Relaxed structures: CoPt6Fe5

Hydrostatic pressure was applied to CoPt6Fe5. The atoms and the lattice relaxed at each pressure.

CoPt6Fe5 (Cmmm), at 2.5 GPa, spin-polarized, relaxed in PBEsol (VASP):
{"group": "Cmmm", "cell": {"a": 3.779, "b": 11.343, "c": 7.392}, "sites": [["Co", "2a", 0, 0, 0], ["Fe", "2d", 0, 0, 0.5], ["Fe", "4i", 0, 0.3372, 0], ["Fe", "4j", 0, 0.3319, 0.5], ["Pt", "4l", 0, 0.5, 0.2504], ["Pt", "8n", 0, 0.1664, 0.248]]}

CoPt6Fe5 (Cmmm), at 5 GPa, spin-polarized, relaxed in PBEsol (VASP):
{"group": "Cmmm", "cell": {"a": 3.767, "b": 11.306, "c": 7.366}, "sites": [["Co", "2a", 0, 0, 0], ["Fe", "2d", 0, 0, 0.5], ["Fe", "4i", 0, 0.337, 0], ["Fe", "4j", 0, 0.332, 0.5], ["Pt", "4l", 0, 0.5, 0.2504], ["Pt", "8n", 0, 0.1664, 0.2481]]}

CoPt6Fe5 (Cmmm), at 7.5 GPa, spin-polarized, relaxed in PBEsol (VASP):
{"group": "Cmmm", "cell": {"a": 3.757, "b": 11.271, "c": 7.341}, "sites": [["Co", "2a", 0, 0, 0], ["Fe", "2d", 0, 0, 0.5], ["Fe", "4i", 0, 0.3368, 0], ["Fe", "4j", 0, 0.332, 0.5], ["Pt", "4l", 0, 0.5, 0.2504], ["Pt", "8n", 0, 0.1664, 0.2482]]}

CoPt6Fe5 (Cmmm), at 10 GPa, spin-polarized, relaxed in PBEsol (VASP):
{"group": "Cmmm", "cell": {"a": 3.747, "b": 11.238, "c": 7.317}, "sites": [["Co", "2a", 0, 0, 0], ["Fe", "2d", 0, 0, 0.5], ["Fe", "4i", 0, 0.3367, 0], ["Fe", "4j", 0, 0.3321, 0.5], ["Pt", "4l", 0, 0.5, 0.2504], ["Pt", "8n", 0, 0.1664, 0.2482]]}
